Computed properties of Mg2ZrHfS6 (R3)

This crystal was modelled from Mg2ZrTiS6 (R3; itself made from NiTiO3 by substitution) by replacing Ti by Hf.

Method
We optimised the atoms and lattice with plane-wave PBE in our DFT code, keeping the symmetry. We then ran the hybrid HSE06 (VASP) on the result. For comparison we relaxed it with the machine-learned potential PET-OMat-S.

Computing times, on virtual CPUs of a shared Intel Xeon (Granite Rapids) server
Method | k-points | One run
PBE (our DFT code) | 6×6×6 | 2.1 min on 1 CPU
r2SCAN (our DFT code) | 6×6×6 | 79 s on 1 CPU
HSE06 (VASP) | 3×3×3 | not given
PET-OMat-S | n/a | under 1 s on 1 CPU
One run is the wall time to compute the 10-atom cell from scratch, at fixed geometry with those k-points, plus any analysis of its bands, orbitals and charges, which differs between methods.

The HSE06 k-mesh misses a band edge, which was reached by a step of 0.21 eV along the PBE bands. The formation energy's elemental references include the S8 molecule.

Structure
data_Mg2ZrHfS6
_symmetry_space_group_name_H-M 'R3'
_symmetry_Int_Tables_number 146
_cell_length_a 6.451
_cell_length_b 6.451
_cell_length_c 17.662
_cell_angle_alpha 90
_cell_angle_beta 90
_cell_angle_gamma 120
loop_
_atom_site_label
_atom_site_fract_x
_atom_site_fract_y
_atom_site_fract_z
Mg1 0 0 0.3509
Mg2 0 0 0.6496
S1 0.3466 0.0279 0.0831
S2 0.3159 0.3047 0.2499
Hf1 0 0 0.1574
Zr1 0 0 0.843

Properties
Band gap (eV): PBE gives 1.67, HSE06 gives 2.58
Formation energy (eV/atom): PBE gives −1.481, PET-OMat-S gives −1.474
Volume per atom (Å³): PBE gives 21.22, PET-OMat-S gives 21.19
Bulk modulus (GPa): PET-OMat-S gives 72
Harmonic-mean electron mass (m_e): PBE gives 0.990
Harmonic-mean hole mass (m_e): PBE gives 0.57

In PBE the gap is indirect; the valence edge is mainly S p; the conduction edge is mainly Zr d and Hf d.

Stability
At 0 K, PET-OMat-S finds no imaginary vibration in a supercell of 80 atoms.